Computed properties of Li2HfMoO6 (C2)

The starting structure is that of LiNbO3 (C2/m), with Nb replaced by equal parts of Hf and Mo in one ordered arrangement.

VASP relaxed the cell in PBE, with PBE PAW potentials (Li_sv, O, Mo_sv, Hf_pv), a 520 eV cutoff, Gaussian smearing of 0.02 eV. That geometry also served for the hybrid PBE0@PBE (GPAW). A copy was also relaxed with the machine-learned potential PET-OMAD-S.

Computing times, on virtual CPUs of a shared server
Method | k-points | One run
PBE (VASP) | 5×5×5 | not given
r2SCAN (GPAW) | 5×5×5 | 12 min on 2 CPUs
PBE0@PBE (GPAW) | 3×3×3 | 2.7 min on 2 CPUs
PET-OMAD-S | n/a | under 1 s on 1 CPU
One run is the wall time to compute the 10-atom cell from scratch, at fixed geometry with those k-points, plus any analysis of its bands, orbitals and charges, which differs between methods.

A machine-learned potential finds that this structure, once disturbed, distorts and gains at least 6 meV per atom. The PBE0@PBE k-mesh misses a band edge, which was reached by a step of 0.08 eV along the PBE bands.

The crystal is monoclinic (C2). Its primitive cell in fractional coordinates:
a, b, c = 5.526, 5.526, 5.127 Å; α, β, γ = 94.98°, 94.98°, 125.06°
Li 0.3151 0.6849 0.5
Li 0.6589 0.3411 0.5
O 0.8258 0.7952 0.7997
O 0.2048 0.1742 0.2003
O 0.0494 0.4701 0.7632
O 0.5299 0.9506 0.2368
O 0.9635 0.5544 0.2293
O 0.4456 0.0365 0.7707
Mo 0.1598 0.8402 0
Hf 0.8472 0.1528 0

Hf has 6 O at 2.04 to 2.12 Å; Mo has 6 O at 1.90 to 2.01 Å.

Property | Method and value
Band gap (eV) | PBE gives 2.65, PBE0@PBE gives 5.21
Formation energy (eV/atom) | PBE gives −2.482
Volume per atom (Å³) | PBE gives 12.59, PET-OMAD-S gives 12.05
Highest TO phonon at Γ (cm⁻¹) | PBE gives 737, PET-OMAD-S gives 745

In PBE the gap is indirect; the valence edge is mainly O p; the conduction edge is mainly Mo d.

At 0 K, PBE finds it unstable against strain.